Crystal record: Cu4HfSnO8 (P2/m)

Cu4HfSnO8 was built from Cd4HfSnO8 (P2/m; itself made from Cd2SnO4 by substitution) by replacing Cd by Cu.

We optimised the atoms and lattice with plane-wave PBE in VASP, keeping the symmetry. For comparison we relaxed it with the machine-learned potential SevenNet-l3i5.

Computing times, on virtual CPUs of a shared server
Method | k-points | One run
PBE (VASP) | 6×10×3 | 2.5 min on 8 CPUs
SevenNet-l3i5 | n/a | 1.1 s on 1 CPU
One run is the wall time to compute the 14-atom cell from scratch, at fixed geometry with those k-points, plus any analysis of its bands, orbitals and charges, which differs between methods.

An atom moved by 0.8 Å as the cell relaxed, so its bonds may not be those that it was built with. A machine-learned potential finds that this structure, once disturbed, distorts and gains at least 14 meV per atom. The density of states is a broadened average over interpolated bands, and can be 20% or more from the value at the Fermi level itself.

The crystal is monoclinic (P2/m). Its primitive cell in extended XYZ format, in Å:
14
Lattice="-0.3287 5.1932 0 0 0 -3.1069 -10.2446 0.4025 0" pbc="T T T"
O -8.689 1.817 0
O -1.884 3.779 0
O -7.199 3.854 0
O -3.374 1.742 0
O -5.922 1.593 -1.553
O -4.651 4.003 -1.553
O -1.085 0.894 -1.553
O -9.488 4.702 -1.553
Cu -3.209 5.259 -1.553
Cu -7.364 0.337 -1.553
Cu -8.155 2.899 -1.553
Cu -2.419 2.697 -1.553
Sn 0 0 0
Hf -5.287 2.798 0

Property | Method and value
Formation energy (eV/atom) | PBE gives −1.257, SevenNet-l3i5 gives −1.265
Volume per atom (Å³) | PBE gives 11.78, SevenNet-l3i5 gives 11.87
Density of states within 0.4 eV of E_F (states/eV per atom) | PBE gives 0.60

It has no band gap in PBE, and the states at the Fermi level are mainly Cu d and O p.

At 0 K, SevenNet-l3i5 finds it unstable, with imaginary vibration at the zone centre (down to 46i cm⁻¹).